Relaxed structures: Ti2NbRh3

One point defect at a time was put into Ti2NbRh3: Rh-on-Ti antisite; Nb vacancy; Rh vacancy (14-fold site). The perfect cell has 24 atoms. Its lattice was held, and the atoms relaxed.

Ti2NbRh3 (P4/mmm), relaxed in PBEsol:
{"group": "P4/mmm", "cell": {"a": 2.91, "c": 10.433}, "sites": [["Nb", "1a", 0, 0, 0], ["Rh", "1d", 0.5, 0.5, 0.5], ["Rh", "2h", 0.5, 0.5, 0.1861], ["Ti", "2g", 0, 0, 0.3387]]}

A neutral Rh-on-Ti antisite in Ti2NbRh3 (P4/mmm), 24-atom cell, relaxed in r2SCAN:
{"group": "I4mm", "cell": {"a": 5.883, "c": 20.843}, "sites": [["Nb", "2a", 0, 0, 0.5003], ["Nb", "2a", 0, 0, 0.996], ["Nb", "4b", 0, 0.5, 0.0002], ["Rh", "2a", 0, 0, 0.1738], ["Rh", "8c", 0.2417, 0.2417, 0.7557], ["Rh", "8c", 0.2459, 0.2459, 0.0908], ["Rh", "8c", 0.2468, 0.2468, 0.4051], ["Ti", "2a", 0, 0, 0.3226], ["Ti", "2a", 0, 0, 0.6641], ["Ti", "2a", 0, 0, 0.833], ["Ti", "4b", 0, 0.5, 0.1704], ["Ti", "4b", 0, 0.5, 0.3311]]}

A neutral Rh-on-Ti antisite in Ti2NbRh3 (P4/mmm), 24-atom cell, relaxed in PBEsol:
{"group": "I4mm", "cell": {"a": 5.821, "c": 20.865}, "sites": [["Nb", "2a", 0, 0, 0.5002], ["Nb", "2a", 0, 0, 0.9958], ["Nb", "4b", 0, 0.5, 0.0003], ["Rh", "2a", 0, 0, 0.1724], ["Rh", "8c", 0.2437, 0.2437, 0.7553], ["Rh", "8c", 0.246, 0.246, 0.0897], ["Rh", "8c", 0.2474, 0.2474, 0.4063], ["Ti", "2a", 0, 0, 0.3254], ["Ti", "2a", 0, 0, 0.665], ["Ti", "2a", 0, 0, 0.8328], ["Ti", "4b", 0, 0.5, 0.1704], ["Ti", "4b", 0, 0.5, 0.3309]]}

A neutral Nb vacancy in Ti2NbRh3 (P4/mmm), 24-atom cell, relaxed in r2SCAN:
{"group": "Imm2", "cell": {"a": 5.883, "b": 20.843, "c": 5.883}, "sites": [["Nb", "2a", 0, 0, 0.5558], ["Nb", "2b", 0, 0.5, 0.0118], ["Nb", "2b", 0, 0.5, 0.4818], ["Rh", "8e", 0.2433, 0.0794, 0.2411], ["Rh", "8e", 0.2498, 0.0956, 0.7429], ["Rh", "8e", 0.2499, 0.2428, 0.7475], ["Ti", "4d", 0, 0.1677, 0.0097], ["Ti", "4d", 0, 0.1686, 0.4822], ["Ti", "4d", 0, 0.3334, 0.5132], ["Ti", "4d", 0, 0.3353, 0.9824]]}

A neutral Nb vacancy in Ti2NbRh3 (P4/mmm), 24-atom cell, relaxed in PBEsol:
{"group": "Imm2", "cell": {"a": 5.821, "b": 20.865, "c": 5.821}, "sites": [["Nb", "2a", 0, 0, 0.5506], ["Nb", "2b", 0, 0.5, 0.0065], ["Nb", "2b", 0, 0.5, 0.4815], ["Rh", "8e", 0.2414, 0.0791, 0.2393], ["Rh", "8e", 0.2483, 0.094, 0.7453], ["Rh", "8e", 0.2498, 0.2435, 0.7479], ["Ti", "4d", 0, 0.1685, 0.484], ["Ti", "4d", 0, 0.1692, 0.0108], ["Ti", "4d", 0, 0.3332, 0.5128], ["Ti", "4d", 0, 0.3362, 0.9834]]}

A neutral Rh vacancy (14-fold site) in Ti2NbRh3 (P4/mmm), 24-atom cell, relaxed in r2SCAN:
{"group": "I4/mmm", "cell": {"a": 5.883, "c": 20.843}, "sites": [["Nb", "8f", 0.25, 0.25, 0.25], ["Rh", "2a", 0, 0, 0], ["Rh", "4c", 0, 0.5, 0], ["Rh", "4e", 0, 0, 0.1495], ["Rh", "4e", 0, 0, 0.3453], ["Rh", "8g", 0, 0.5, 0.1539], ["Ti", "16m", 0.2439, 0.2439, 0.4218]]}

A neutral Rh vacancy (14-fold site) in Ti2NbRh3 (P4/mmm), 24-atom cell, relaxed in PBEsol:
{"group": "I4/mmm", "cell": {"a": 5.821, "c": 20.865}, "sites": [["Nb", "8f", 0.25, 0.25, 0.25], ["Rh", "2a", 0, 0, 0], ["Rh", "4c", 0, 0.5, 0], ["Rh", "4e", 0, 0, 0.1514], ["Rh", "4e", 0, 0, 0.3434], ["Rh", "8g", 0, 0.5, 0.1555], ["Ti", "16m", 0.244, 0.244, 0.4219]]}
